Relaxed structures: Ca2Pb3SnSb2

Shear strain was applied to Ca2Pb3SnSb2 between [110] and [001]. The strain is the decrease of the right angle between them, in hundredths of a radian. Indices refer to the conventional cell of the ordered crystal (P-4m2). Only the atoms relaxed in the strained cells.

Ca2Pb3SnSb2 (P-4m2), +0.75% shear strain between [110] and [001], relaxed in PBE (VASP):
{"group": "C2", "cell": {"a": 7.0, "b": 7.0, "c": 9.544, "beta": 90.43}, "sites": [["Ca", "2a", 0, 0.9998, 0], ["Ca", "2b", 0, 0.0002, 0.5], ["Pb", "2b", 0, 0.5001, 0.5], ["Pb", "4c", 0.2499, 0.2501, 0.2453], ["Sb", "4c", 0.2499, 0.7498, 0.2474], ["Sn", "2a", 0, 0.5003, 0]]}

Ca2Pb3SnSb2 (P-4m2), +1.5% shear strain between [110] and [001], relaxed in PBE (VASP):
{"group": "C2", "cell": {"a": 7.0, "b": 7.0, "c": 9.544, "beta": 90.86}, "sites": [["Ca", "2a", 0, 0.9996, 0], ["Ca", "2b", 0, 0.0003, 0.5], ["Pb", "2b", 0, 0.5, 0.5], ["Pb", "4c", 0.2498, 0.2502, 0.2453], ["Sb", "4c", 0.25, 0.7496, 0.2474], ["Sn", "2a", 0, 0.5005, 0]]}

Ca2Pb3SnSb2 (P-4m2), +2.25% shear strain between [110] and [001], relaxed in PBE (VASP):
{"group": "C2", "cell": {"a": 7.0, "b": 7.0, "c": 9.544, "beta": 91.29}, "sites": [["Ca", "2a", 0, 0.9994, 0], ["Ca", "2b", 0, 0.0004, 0.5], ["Pb", "2b", 0, 0.4999, 0.5], ["Pb", "4c", 0.2496, 0.2503, 0.2452], ["Sb", "4c", 0.2499, 0.7494, 0.2474], ["Sn", "2a", 0, 0.5008, 0]]}
